Relaxed structures from a DFT study of B on O's site in MgAl2O4 (Fd-3m)

They can include metastable forms and reference structures, such as a clean host or a free molecule. Learned potentials proposed many of the starting structures, and made any amorphous part.

A periodic cell (Al24BMg12O47, charge -1, net moment 2 μB), relaxed in DD-RSH-CAM:
84
Lattice="-8.0847 -4.0424 4.0424 -4.0424 4.0424 8.0847 -4.0424 8.0847 -4.0424" pbc="T T T"
Al -4.048 6.063 -2.018
Al -6.073 8.067 -2.007
O -5.95 6.167 -1.908
O -9.987 3.892 -0.156
O -4.152 6.177 -0.105
O -5.946 7.961 -0.104
Al -2.042 2.034 -0.022
Al -8.063 4.045 0.005
Al -6.044 6.053 -0.003
O -3.918 1.897 0.119
O -6.124 4.152 0.096
O -7.902 5.924 0.094
Mg -11.336 4.9 0.789
Mg -7.065 1.033 1.03
Mg -7.063 9.09 1.009
O -3.925 0.099 1.93
O -10.227 1.933 1.898
O -2.121 1.899 1.902
O -7.856 4.092 1.889
O -6.138 5.937 1.916
Al -4.018 2.012 2.033
Al -6.01 4.032 1.995
B -10.101 6.053 2.024
O -8.222 -0.095 2.105
O -5.901 2.149 2.111
O -12.281 3.892 2.138
O -4.116 3.928 2.137
Al -8.023 6.022 2.083
O -8.171 7.987 2.15
Mg -9.142 3.146 2.983
Mg -5.083 -1.038 3.12
Mg -5.06 7.072 3.061
O -8.276 -1.885 3.848
O -10.02 -0.095 3.903
O -4.141 2.139 3.929
O -5.917 3.934 3.923
Al -8.109 0.043 4.015
Al -6.088 2.058 4.006
Al -4.015 4.03 4.041
O -8.095 6.214 4.029
O -9.974 7.987 3.953
Al -8.089 8.094 4.036
O -6.225 0.226 4.058
O -8.008 1.987 4.116
Al -12.119 4.045 4.061
Al -10.041 6.022 4.102
O -12.03 5.924 4.223
O -6.172 8.226 4.157
O -7.974 10.015 4.151
O -10.236 4.092 4.269
Mg -11.095 1.033 5.059
Mg -7.047 5.017 5.077
Mg -11.115 9.089 5.062
O -8.066 0.226 5.9
O -6.205 1.926 5.919
Al -6.122 0.025 6.001
Al -8.118 2.058 6.037
O -3.93 4.149 5.958
O -12.028 4.151 6.001
O -10.208 5.937 5.986
Al -6.075 8.106 6.05
O -7.968 8.226 5.953
Al -10.13 4.031 6.115
Al -12.128 6.053 6.081
Al -14.131 8.067 6.051
O -10.014 2.149 6.223
O -8.201 3.934 6.208
O -14.033 6.167 6.175
O -5.973 6.192 6.152
O -12.229 7.961 6.179
Mg -9.004 -1.039 7.041
Mg -5.077 2.999 7.048
Mg -9.064 7.072 7.065
O -8.195 2.139 7.984
O -9.987 3.928 8.008
O -12.23 6.178 7.973
Al -10.092 2.012 8.107
Al -8.083 4.031 8.109
Al -14.142 6.063 8.076
O -10.194 0.098 8.2
O -12.006 1.897 8.207
O -6.167 4.149 8.195
O -10.222 1.899 10.004
Al -12.146 2.034 10.083

A periodic cell (Al24BMg12O47, charge -2, net moment 1 μB), relaxed in DD-RSH-CAM:
84
Lattice="-8.0847 -4.0424 4.0424 -4.0424 4.0424 8.0847 -4.0424 8.0847 -4.0424" pbc="T T T"
Al -4.031 6.07 -2.027
Al -6.065 8.064 -2.005
O -5.918 6.176 -1.919
O -9.976 3.868 -0.179
O -4.14 6.174 -0.11
O -5.94 7.951 -0.108
Al -2.033 2.022 -0.017
Al -8.048 4.031 -0.014
O -7.832 5.891 0.007
Al -6.017 6.037 -0.021
O -3.914 1.892 0.122
O -6.086 4.129 0.077
Mg -11.242 4.924 0.815
Mg -7.065 1.035 1.044
Mg -7.056 9.086 1.002
O -7.824 4.058 1.85
O -3.929 0.09 1.947
O -10.212 1.936 1.9
O -2.119 1.896 1.904
O -6.143 5.927 1.891
Al -10.113 0.021 2.009
Al -4.016 2.002 2.04
Al -5.998 4.031 1.976
Al -8.083 6.003 1.993
O -8.225 -0.103 2.108
O -5.89 2.152 2.108
O -12.271 3.899 2.132
O -4.104 3.93 2.138
B -10.09 6.086 2.05
O -8.16 8.018 2.155
Mg -9.164 3.218 2.96
Mg -5.084 7.051 3.061
Mg -5.125 -1.076 3.213
O -8.27 -1.901 3.859
O -10.016 -0.102 3.904
O -4.14 2.141 3.932
O -5.915 3.943 3.917
Al -8.112 0.056 4.017
O -6.256 0.261 4.036
Al -6.101 2.071 4.008
Al -4.012 4.027 4.039
O -8.107 6.227 4.02
O -9.949 8.081 4.023
Al -8.091 8.09 4.033
O -8.026 2.023 4.108
Al -12.121 4.045 4.066
Al -10.111 6.069 4.056
O -6.163 8.221 4.166
O -7.952 10.021 4.156
O -10.267 4.069 4.289
O -12.106 5.905 4.272
Mg -11.082 1.037 5.058
Mg -7.067 5.027 5.06
Mg -11.128 9.121 5.097
O -8.1 0.257 5.887
O -6.219 1.937 5.919
Al -6.135 0.003 6.045
Al -8.127 2.076 6.03
O -12.042 4.133 6.026
O -3.932 4.139 5.952
O -10.228 5.936 5.977
Al -14.131 8.051 6.047
O -7.943 8.228 5.964
Al -10.145 4.039 6.115
Al -12.142 6.032 6.091
O -10.022 2.156 6.236
O -8.211 3.947 6.214
O -14.044 6.153 6.183
O -5.972 6.18 6.155
O -12.232 7.943 6.17
Mg -8.96 -1.055 7.027
Mg -9.051 7.054 7.035
Mg -5.073 2.988 7.06
O -8.203 2.146 7.991
O -9.992 3.933 8.018
O -12.225 6.164 7.969
Al -10.093 2.013 8.114
Al -8.091 4.029 8.123
Al -14.141 6.056 8.076
O -10.19 0.094 8.198
O -12.008 1.892 8.213
O -6.177 4.141 8.199
O -10.227 1.892 10.01
Al -12.146 2.022 10.094

A periodic cell (Al24BMg12O47, charge -3), relaxed in DD-RSH-CAM:
84
Lattice="-8.0847 -4.0424 4.0424 -4.0424 4.0424 8.0847 -4.0424 8.0847 -4.0424" pbc="T T T"
Al -4.042 6.059 -2.005
Al -6.079 8.043 -1.998
O -5.941 6.152 -1.895
O -9.959 3.857 -0.19
O -4.139 6.159 -0.083
O -5.944 7.934 -0.095
Al -2.033 2.012 -0.021
Al -8.053 4.037 -0.004
O -7.851 5.899 0.028
Al -6.031 6.037 0.005
O -3.911 1.896 0.128
O -6.096 4.134 0.089
Mg -11.234 4.866 0.824
Mg -7.006 9.135 0.978
Mg -7.055 1.037 1.063
O -10.21 1.94 1.916
O -2.088 1.872 1.889
O -7.84 4.08 1.855
O -6.155 5.936 1.9
Al -10.108 0.026 2.026
O -3.929 0.095 1.958
Al -3.992 2.019 2.049
Al -6.01 4.055 1.99
B -10.198 6.119 2.041
Al -8.184 6.056 1.997
Al -10.057 8.102 2.024
O -8.222 -0.097 2.119
O -5.882 2.173 2.105
O -12.31 3.857 2.147
O -4.104 3.938 2.141
O -8.084 8.111 2.183
Mg -9.186 3.252 2.948
Mg -5.101 7.052 3.07
Mg -5.148 -1.083 3.24
O -8.289 -1.916 3.851
O -10.015 -0.102 3.899
O -4.136 2.154 3.929
O -5.908 3.954 3.92
Al -8.095 0.074 4.017
O -6.244 0.287 4.012
Al -6.099 2.088 4.004
Al -3.986 4.038 4.046
Al -10.079 6.048 4.032
O -8.097 6.242 4.036
O -9.904 8.14 4.045
Al -8.07 8.11 4.05
O -8.018 2.06 4.094
Al -12.117 4.022 4.09
O -6.151 8.231 4.192
O -7.935 10.043 4.185
O -10.262 4.057 4.317
O -12.118 5.861 4.312
Mg -11.05 1.023 5.087
Mg -7.065 5.024 5.062
Mg -11.142 9.112 5.089
O -8.128 0.293 5.842
O -6.207 1.943 5.917
Al -8.126 2.075 6.029
O -3.946 4.14 5.973
O -10.219 5.937 5.982
Al -14.123 8.052 6.035
O -7.937 8.232 5.983
Al -10.144 4.039 6.137
O -12.036 4.124 6.056
Al -12.136 6.035 6.102
O -8.206 3.95 6.222
O -14.028 6.155 6.203
O -5.982 6.184 6.155
O -12.217 7.945 6.183
O -10.023 2.171 6.252
Mg -8.454 -1.39 6.679
Mg -9.057 7.061 7.045
Mg -5.068 2.977 7.071
O -8.203 2.153 7.997
O -9.984 3.94 8.034
O -12.211 6.162 7.986
Al -10.092 1.991 8.125
Al -8.093 4.026 8.133
Al -14.13 6.062 8.087
O -10.223 0.135 8.244
O -12.025 1.911 8.229
O -6.189 4.12 8.195
O -10.234 1.909 10.031
Al -12.149 2.018 10.103

A periodic cell (Al24BMg12O47, charge +4, atomic moments summing to 0.3 μB), relaxed in r2SCAN:
84
Lattice="-8.0847 -4.0424 4.0424 -4.0424 4.0424 8.0847 -4.0424 8.0847 -4.0424" pbc="T T T"
Al -2.078 4.008 -1.988
Al -6.128 8.05 -1.954
Al -4.079 6.039 -1.946
O -6.004 6.136 -1.837
Al -7.927 4.029 -0.086
Al -2.067 2.049 0.002
Al -6.058 6.058 0.043
O -4.186 6.167 -0.028
O -6.032 7.959 -0.002
O -3.941 1.901 0.177
O -6.154 4.126 0.206
O -7.973 5.912 0.213
O -10.01 4.055 0.367
Mg -6.973 0.954 0.965
Mg -11.634 5.075 1.037
Mg -7.109 9.156 1.084
B -9.5 4.592 1.541
O -10.279 1.877 1.945
O -2.076 1.883 1.946
O -3.953 0.117 1.961
O -8.247 4.172 1.955
O -6.147 5.903 1.983
Al -3.973 2.008 2.071
Al -5.876 4.049 2.072
O -10.045 5.716 2.128
Al -7.914 6.204 2.108
O -8.222 0.052 2.153
O -6.117 2.199 2.186
O -4.078 3.907 2.159
O -8.263 7.976 2.155
O -12.315 3.869 2.262
Mg -8.548 2.33 2.563
Mg -5.047 -1.018 3.097
Mg -5.026 7.062 3.099
O -8.238 -1.826 3.865
O -5.931 3.968 3.943
O -8.241 6.169 3.93
O -10.051 7.911 3.886
O -10.02 -0.107 3.951
O -4.165 2.143 3.952
Al -8.091 0.008 4.102
Al -6.052 2.05 4.093
Al -12.261 4.013 4.129
Al -4.03 4.056 4.079
Al -10.12 6.077 4.144
Al -8.129 8.101 4.1
O -6.159 0.109 4.217
O -12.002 5.898 4.186
O -6.222 8.173 4.152
O -8.014 10.01 4.196
O -7.952 1.902 4.258
Mg -11.072 1.038 5.073
Mg -7.092 5.042 5.06
Mg -11.118 9.092 5.056
O -7.944 0.079 5.996
O -6.169 1.981 5.992
O -12.008 4.156 6
O -3.895 4.165 6.006
O -10.237 5.945 6.006
O -8.03 8.18 5.973
Al -6.085 0.176 6.082
Al -8.1 2.062 6.099
Al -12.151 6.041 6.112
O -9.988 2.153 6.201
Al -10.087 4.032 6.171
O -8.2 3.963 6.208
O -5.965 6.187 6.164
O -12.276 7.979 6.222
O -14.064 6.261 6.3
Mg -9.085 -1.009 7.106
Mg -5.06 3.072 7.102
Mg -9.066 7.05 7.13
O -8.176 2.128 7.996
O -9.954 3.902 8.007
Al -10.078 2.022 8.106
Al -8.055 4.033 8.124
O -12.271 6.22 8.095
O -10.204 0.109 8.193
O -11.985 1.922 8.237
Al -14.21 5.991 8.154
O -6.144 4.171 8.252
Al -10.115 0.035 10.003
O -10.198 1.904 10.041
Al -12.133 2.055 10.104

A periodic cell (Al24BMg12O47, charge -2, atomic moments summing to 0.6 μB), relaxed in r2SCAN:
84
Lattice="-8.0847 -4.0424 4.0424 -4.0424 4.0424 8.0847 -4.0424 8.0847 -4.0424" pbc="T T T"
Al -4.051 6.056 -2.01
Al -6.081 8.051 -2.003
O -5.95 6.147 -1.924
O -9.996 3.911 -0.132
O -4.149 6.157 -0.091
O -5.963 7.948 -0.1
Al -2.036 2.02 -0.016
Al -8.06 4.044 0.006
O -7.859 5.908 0.02
Al -6.032 6.035 -0.015
O -3.923 1.897 0.118
O -6.098 4.13 0.083
Mg -11.305 4.939 0.895
Mg -7.033 9.121 0.996
Mg -7.067 1.036 1.051
O -3.939 0.084 1.949
O -10.222 1.938 1.923
O -2.11 1.896 1.91
O -7.842 4.071 1.865
O -6.148 5.942 1.901
Al -4.011 2.011 2.036
Al -6.008 4.043 1.985
B -10.074 6.087 2.039
Al -8.082 6.072 2.014
O -8.223 -0.102 2.105
O -5.893 2.154 2.102
O -4.101 3.937 2.131
O -12.297 3.875 2.152
O -8.113 8.08 2.169
Mg -9.172 3.226 2.958
Mg -5.096 7.051 3.078
Mg -5.099 -1.055 3.171
O -8.261 -1.893 3.862
O -10.023 -0.104 3.904
O -4.136 2.142 3.929
O -5.913 3.956 3.922
Al -8.11 0.063 4.014
O -6.237 0.25 4.018
Al -6.099 2.078 4.002
Al -3.998 4.029 4.036
Al -10.137 5.999 4.029
O -8.116 6.22 4.014
O -9.984 8.011 3.956
Al -8.099 8.09 4.034
O -8.028 2.036 4.09
Al -12.143 4.029 4.082
O -6.165 8.225 4.176
O -7.974 10.024 4.174
O -10.274 4.051 4.299
O -12.126 5.893 4.292
Mg -11.074 1.034 5.063
Mg -7.072 5.024 5.058
Mg -11.127 9.083 5.065
O -8.095 0.251 5.875
O -6.203 1.941 5.911
Al -6.085 -0.011 5.984
Al -8.115 2.071 6.023
O -12.055 4.127 6.046
O -3.93 4.137 5.956
O -10.234 5.933 5.986
O -7.97 8.216 5.965
Al -10.15 4.036 6.131
Al -12.147 6.039 6.114
Al -14.13 8.065 6.062
Al -6.079 8.103 6.054
O -10.02 2.15 6.236
O -8.206 3.95 6.212
O -14.052 6.173 6.207
O -5.975 6.175 6.152
O -12.23 7.956 6.183
Mg -8.911 -1.077 7.004
Mg -9.066 7.048 7.041
Mg -5.065 2.988 7.054
O -8.189 2.138 7.985
O -9.992 3.933 8.03
O -12.232 6.169 7.996
Al -10.085 1.999 8.113
Al -8.085 4.028 8.12
Al -14.153 6.072 8.099
O -10.166 0.078 8.189
O -12.006 1.896 8.205
O -6.167 4.133 8.193
O -10.214 1.901 10.014
Al -12.141 2.021 10.092
